Relaxed structures: TiMo

Films of TiMo with (010) faces were cut to different thicknesses. Each has the bulk's composition, and bare surfaces. Indices refer to the conventional cell of the ordered crystal (Cmme). On the cubic axes of the simpler crystal in which Ti and Mo aren't told apart, (010) is of the type {110}. The in-plane lattice was held at the bulk's, and all atoms relaxed.

TiMo (Cmme), relaxed in LDA (Quantum ESPRESSO):
{"group": "Cmme", "cell": {"a": 3.089, "b": 4.541, "c": 8.764}, "sites": [["Mo", "4g", 0, 0.25, 0.8787], ["Ti", "4g", 0, 0.25, 0.3633]]}

The (010) surface of TiMo (Cmme), 4.5 Å film, relaxed in LDA (Quantum ESPRESSO):
8
Lattice="8.7644 0 0 0 3.0888 0 0 0 15.2695" pbc="T T F"
Mo 1.091 0 6.611
Ti 5.617 0 6.558
Ti 3.147 1.544 6.558
Mo 7.674 1.544 6.611
Ti 3.147 0 8.711
Mo 7.674 0 8.658
Mo 1.091 1.544 8.658
Ti 5.617 1.544 8.711

The (010) surface of TiMo (Cmme), 6.8 Å film, relaxed in LDA (Quantum ESPRESSO):
12
Lattice="8.7644 0 0 0 3.0888 0 0 0 17.539" pbc="T T F"
Ti 5.669 0 6.528
Ti 3.095 1.544 6.528
Mo 1.077 0 6.592
Mo 7.687 1.544 6.592
Ti 3.201 0 8.77
Mo 7.7 0 8.77
Mo 1.064 1.544 8.77
Ti 5.564 1.544 8.77
Mo 1.077 0 10.947
Mo 7.687 1.544 10.947
Ti 5.669 0 11.011
Ti 3.095 1.544 11.011

The (010) surface of TiMo (Cmme), 9.1 Å film, relaxed in LDA (Quantum ESPRESSO):
16
Lattice="8.7644 0 0 0 3.0888 0 0 0 19.8085" pbc="T T F"
Ti 5.676 0 6.518
Ti 3.089 1.544 6.518
Mo 1.065 0 6.627
Mo 7.699 1.544 6.627
Ti 3.206 0 8.73
Ti 5.558 1.544 8.73
Mo 7.694 0 8.789
Mo 1.071 1.544 8.789
Mo 1.071 0 11.019
Mo 7.694 1.544 11.019
Ti 5.558 0 11.079
Ti 3.206 1.544 11.079
Mo 7.699 0 13.181
Mo 1.065 1.544 13.181
Ti 3.089 0 13.291
Ti 5.676 1.544 13.291
